Relaxed structures: FeCo2Sn3

The amount of Ge in FeCo2Sn3 was varied, by putting it in place of one Sn atom (next to 2 Co and 4 Fe) in cells of 24 and 12 atoms. In each cell the atoms and the lattice relaxed.

Ge substituting for Sn (next to 2 Co and 4 Fe) in FeCo2Sn3 (Pmma), 8.33% Ge, spin-polarized, relaxed in PBE (VASP):
{"group": "Fmm2", "cell": {"a": 8.488, "b": 10.451, "c": 18.479}, "sites": [["Co", "8b", 0.25, 0.25, 0.0008], ["Co", "8d", 0.2419, 0, 0.2482], ["Co", "16e", 0.2499, 0.1251, 0.8745], ["Fe", "16e", 0.243, 0.1197, 0.1259], ["Ge", "4a", 0, 0, 0.1685], ["Sn", "4a", 0, 0, 0.3315], ["Sn", "4a", 0, 0, 0.669], ["Sn", "4a", 0, 0, 0.8321], ["Sn", "8b", 0.25, 0.25, 0.252], ["Sn", "8c", 0, 0.2492, 0.5835], ["Sn", "8c", 0, 0.2494, 0.4173], ["Sn", "8d", 0.2479, 0, 0.997]]}

Ge substituting for Sn (next to 2 Co and 4 Fe) in FeCo2Sn3 (Pmma), 16.7% Ge, spin-polarized, relaxed in PBE (VASP):
12
Lattice="0 -4.1934 0 -5.2211 0 0 0 0 -9.1982" pbc="T T T"
Sn -1.305 -2.097 -8.407
Sn -3.916 0 -6.956
Co -1.305 0 -6.863
Sn -1.305 -2.097 -5.303
Fe -5.127 0 -4.57
Fe -2.704 0 -4.57
Ge -3.916 -2.097 -3.815
Co -3.916 0 -2.359
Sn -1.305 0 -2.272
Sn -3.916 -2.097 -0.842
Co -5.22 0 -0.017
Co -2.612 0 -0.017
